Relaxed structures: BN

In BN at 1.5 GPa, every B atom was replaced by Al or Ga. Each began in the structure of BN, and the atoms and the lattice relaxed at 1.5 GPa within its symmetry.

AlN (P63/mmc), at 1.5 GPa, relaxed in r2SCAN+rVV10 (VASP):
{"group": "P6_3/mmc", "cell": {"a": 3.097, "c": 6.962}, "sites": [["Al", "2b", 0, 0, 0.25], ["N", "2d", "1/3", "2/3", 0.75]]}

AlN (P63/mmc), at 1.5 GPa, relaxed in rev-vdW-DF2 (VASP):
{"group": "P6_3/mmc", "cell": {"a": 3.117, "c": 6.919}, "sites": [["Al", "2b", 0, 0, 0.25], ["N", "2d", "1/3", "2/3", 0.75]]}

AlN (P63/mmc), at 1.5 GPa, relaxed in LDA (CP2K):
{"group": "P6_3/mmc", "cell": {"a": 3.075, "c": 6.758}, "sites": [["Al", "2b", 0, 0, 0.25], ["N", "2d", "1/3", "2/3", 0.75]]}

GaN (P63/mmc), at 1.5 GPa, relaxed in r2SCAN+rVV10 (VASP):
{"group": "P6_3/mmc", "cell": {"a": 3.179, "c": 6.652}, "sites": [["Ga", "2b", 0, 0, 0.25], ["N", "2d", "1/3", "2/3", 0.75]]}

GaN (P63/mmc), at 1.5 GPa, relaxed in rev-vdW-DF2 (VASP):
{"group": "P6_3/mmc", "cell": {"a": 3.196, "c": 6.721}, "sites": [["Ga", "2b", 0, 0, 0.25], ["N", "2d", "1/3", "2/3", 0.75]]}

GaN (P63/mmc), at 1.5 GPa, relaxed in LDA (CP2K):
{"group": "P6_3/mmc", "cell": {"a": 3.166, "c": 6.552}, "sites": [["Ga", "2b", 0, 0, 0.25], ["N", "2d", "1/3", "2/3", 0.75]]}
